CrTi2N3 (P-3m1)

This crystal was built from ZrTi2N3 (P-3m1; itself made from TiN by substitution) by replacing Zr by Cr.

PBE: plane-wave DFT (VASP), gave the structure
MACE-MPA-0: machine-learned potential, relaxed for itself

Computing times, on virtual CPUs of a shared server
Method | k-points | One run
PBE (VASP) | 13×13×5 | 2.7 min on 2 CPUs
MACE-MPA-0 | n/a | under 1 s on 1 CPU
One run is the wall time to compute the 6-atom cell from scratch, at fixed geometry with those k-points, plus any analysis of its bands, orbitals and charges, which differs between methods.

The plasma energy is the unscreened one, from the bands' slopes on the Fermi surface, which was sampled on a fine grid of its own, and not on the k-mesh. It is not the plasmon's energy, which is shifted by transitions between bands. Among metals that have been measured, Drude fits to optical data mostly come within 10% of such values for simple and noble metals. They are up to about 40% lower for transition metals and their compounds, and lower still for strongly correlated ones. The mean over directions is a root mean square. The spins were started parallel, and another order may lie lower.

The crystal is trigonal (P-3m1). Its primitive cell in POSCAR format:
CrTi2N3
1.0
2.9991 0 0
-1.4995 2.5973 0
0 0 7.1813
N Ti Cr
3 2 1
Direct
0.3333 0.6667 0.841
0 0 0.5
0.6667 0.3333 0.159
0.6667 0.3333 0.6707
0.3333 0.6667 0.3293
0 0 0

At 0 K, MACE-MPA-0 finds no imaginary vibration in a supercell of 24 atoms.

Method | Formation energy (eV/atom) | Spin moment per atom (μB) | Volume per atom (Å³) | Drude plasma energy (mean over directions), in eV
PBE | −1.298 | 0.37 | 9.32 | 5.51
MACE-MPA-0 | −1.345 | n/a | 9.10 | n/a

It has no band gap in PBE, and the states at the Fermi level are mainly Ti d and Cr d.